Relaxed structures: Mg4SnSb

In Mg4SnSb, every Mg atom was replaced by Al, Zn or Cd. Each began in the structure of Mg4SnSb, and the atoms and the lattice relaxed within its symmetry.

Mg4SnSb (P4/mmm), relaxed in LDA (GPAW):
{"group": "P4/mmm", "cell": {"a": 4.713, "c": 6.754}, "sites": [["Mg", "4i", 0, 0.5, 0.2419], ["Sb", "1d", 0.5, 0.5, 0.5], ["Sn", "1a", 0, 0, 0]]}

Mg4SnSb (P4/mmm), relaxed in vdW-DF2 (VASP):
{"group": "P4/mmm", "cell": {"a": 4.935, "c": 7.1}, "sites": [["Mg", "4i", 0, 0.5, 0.2404], ["Sb", "1d", 0.5, 0.5, 0.5], ["Sn", "1a", 0, 0, 0]]}

Mg4SnSb (P4/mmm), relaxed in revTPSS (VASP):
{"group": "P4/mmm", "cell": {"a": 4.783, "c": 6.879}, "sites": [["Mg", "4i", 0, 0.5, 0.2416], ["Sb", "1d", 0.5, 0.5, 0.5], ["Sn", "1a", 0, 0, 0]]}

Mg4SnSb (P4/mmm), relaxed in HSE06 (our DFT code):
{"group": "P4/mmm", "cell": {"a": 4.797, "c": 6.845}, "sites": [["Mg", "4i", 0, 0.5, 0.2429], ["Sb", "1d", 0.5, 0.5, 0.5], ["Sn", "1a", 0, 0, 0]]}

Mg4SnSb (P4/mmm), relaxed in HISS+SOC (our DFT code):
{"group": "P4/mmm", "cell": {"a": 4.791, "c": 6.84}, "sites": [["Mg", "4i", 0, 0.5, 0.2424], ["Sb", "1d", 0.5, 0.5, 0.5], ["Sn", "1a", 0, 0, 0]]}

Al4SnSb (P4/mmm), relaxed in LDA (GPAW):
{"group": "P4/mmm", "cell": {"a": 3.931, "c": 8.609}, "sites": [["Al", "4i", 0, 0.5, 0.2499], ["Sb", "1d", 0.5, 0.5, 0.5], ["Sn", "1a", 0, 0, 0]]}

Al4SnSb (P4/mmm), relaxed in vdW-DF2 (VASP):
{"group": "P4/mmm", "cell": {"a": 4.119, "c": 9.19}, "sites": [["Al", "4i", 0, 0.5, 0.2525], ["Sb", "1d", 0.5, 0.5, 0.5], ["Sn", "1a", 0, 0, 0]]}

Al4SnSb (P4/mmm), relaxed in revTPSS (VASP):
{"group": "P4/mmm", "cell": {"a": 3.937, "c": 8.753}, "sites": [["Al", "4i", 0, 0.5, 0.2508], ["Sb", "1d", 0.5, 0.5, 0.5], ["Sn", "1a", 0, 0, 0]]}

Al4SnSb (P4/mmm), relaxed in HSE06 (our DFT code):
{"group": "P4/mmm", "cell": {"a": 3.983, "c": 8.713}, "sites": [["Al", "4i", 0, 0.5, 0.2514], ["Sb", "1d", 0.5, 0.5, 0.5], ["Sn", "1a", 0, 0, 0]]}

Al4SnSb (P4/mmm), relaxed in HISS+SOC (our DFT code):
{"group": "P4/mmm", "cell": {"a": 3.981, "c": 8.656}, "sites": [["Al", "4i", 0, 0.5, 0.2508], ["Sb", "1d", 0.5, 0.5, 0.5], ["Sn", "1a", 0, 0, 0]]}

Zn4SnSb (P4/mmm), unstable to distortion according to a learned potential, relaxed in LDA (GPAW):
{"group": "P4/mmm", "cell": {"a": 4.87, "c": 5.092}, "sites": [["Sb", "1d", 0.5, 0.5, 0.5], ["Sn", "1a", 0, 0, 0], ["Zn", "4i", 0, 0.5, 0.249]]}

Zn4SnSb (P4/mmm), unstable to distortion according to a learned potential, relaxed in vdW-DF2 (VASP):
{"group": "P4/mmm", "cell": {"a": 5.273, "c": 5.634}, "sites": [["Sb", "1d", 0.5, 0.5, 0.5], ["Sn", "1a", 0, 0, 0], ["Zn", "4i", 0, 0.5, 0.2478]]}

Zn4SnSb (P4/mmm), unstable to distortion according to a learned potential, relaxed in revTPSS (VASP):
{"group": "P4/mmm", "cell": {"a": 4.876, "c": 5.1}, "sites": [["Sb", "1d", 0.5, 0.5, 0.5], ["Sn", "1a", 0, 0, 0], ["Zn", "4i", 0, 0.5, 0.2491]]}

Zn4SnSb (P4/mmm), unstable to distortion according to a learned potential, relaxed in HSE06 (our DFT code):
{"group": "P4/mmm", "cell": {"a": 4.927, "c": 5.476}, "sites": [["Sb", "1d", 0.5, 0.5, 0.5], ["Sn", "1a", 0, 0, 0], ["Zn", "4i", 0, 0.5, 0.2474]]}

Zn4SnSb (P4/mmm), unstable to distortion according to a learned potential, relaxed in HISS+SOC (our DFT code):
{"group": "P4/mmm", "cell": {"a": 4.892, "c": 5.465}, "sites": [["Sb", "1d", 0.5, 0.5, 0.5], ["Sn", "1a", 0, 0, 0], ["Zn", "4i", 0, 0.5, 0.2467]]}

Cd4SnSb (P4/mmm), unstable to distortion according to a learned potential, relaxed in LDA (GPAW):
{"group": "P4/mmm", "cell": {"a": 4.437, "c": 7.725}, "sites": [["Cd", "4i", 0, 0.5, 0.245], ["Sb", "1d", 0.5, 0.5, 0.5], ["Sn", "1a", 0, 0, 0]]}

Cd4SnSb (P4/mmm), unstable to distortion according to a learned potential, relaxed in vdW-DF2 (VASP):
{"group": "P4/mmm", "cell": {"a": 4.914, "c": 8.203}, "sites": [["Cd", "4i", 0, 0.5, 0.2484], ["Sb", "1d", 0.5, 0.5, 0.5], ["Sn", "1a", 0, 0, 0]]}

Cd4SnSb (P4/mmm), unstable to distortion according to a learned potential, relaxed in revTPSS (VASP):
{"group": "P4/mmm", "cell": {"a": 4.524, "c": 7.848}, "sites": [["Cd", "4i", 0, 0.5, 0.2443], ["Sb", "1d", 0.5, 0.5, 0.5], ["Sn", "1a", 0, 0, 0]]}

Cd4SnSb (P4/mmm), held on the lattice of Mg4SnSb, relaxed in PBEsol (our DFT code):
{"group": "P4/mmm", "cell": {"a": 4.776, "c": 6.848}, "sites": [["Cd", "4i", 0, 0.5, 0.2426], ["Sb", "1d", 0.5, 0.5, 0.5], ["Sn", "1a", 0, 0, 0]]}

Cd4SnSb (P4/mmm), held on the lattice of Mg4SnSb, relaxed in LDA (GPAW):
{"group": "P4/mmm", "cell": {"a": 4.713, "c": 6.754}, "sites": [["Cd", "4i", 0, 0.5, 0.2423], ["Sb", "1d", 0.5, 0.5, 0.5], ["Sn", "1a", 0, 0, 0]]}

Cd4SnSb (P4/mmm), held on the lattice of Mg4SnSb, relaxed in vdW-DF2 (VASP):
{"group": "P4/mmm", "cell": {"a": 4.936, "c": 7.098}, "sites": [["Cd", "4i", 0, 0.5, 0.243], ["Sb", "1d", 0.5, 0.5, 0.5], ["Sn", "1a", 0, 0, 0]]}

Cd4SnSb (P4/mmm), held on the lattice of Mg4SnSb, relaxed in revTPSS (VASP):
{"group": "P4/mmm", "cell": {"a": 4.783, "c": 6.879}, "sites": [["Cd", "4i", 0, 0.5, 0.2416], ["Sb", "1d", 0.5, 0.5, 0.5], ["Sn", "1a", 0, 0, 0]]}

Cd4SnSb (P4/mmm), held on the lattice of Mg4SnSb, relaxed in HSE06 (our DFT code):
{"group": "P4/mmm", "cell": {"a": 4.797, "c": 6.844}, "sites": [["Cd", "4i", 0, 0.5, 0.2426], ["Sb", "1d", 0.5, 0.5, 0.5], ["Sn", "1a", 0, 0, 0]]}

Cd4SnSb (P4/mmm), held on the lattice of Mg4SnSb, relaxed in HISS+SOC (our DFT code):
{"group": "P4/mmm", "cell": {"a": 4.791, "c": 6.843}, "sites": [["Cd", "4i", 0, 0.5, 0.2424], ["Sb", "1d", 0.5, 0.5, 0.5], ["Sn", "1a", 0, 0, 0]]}
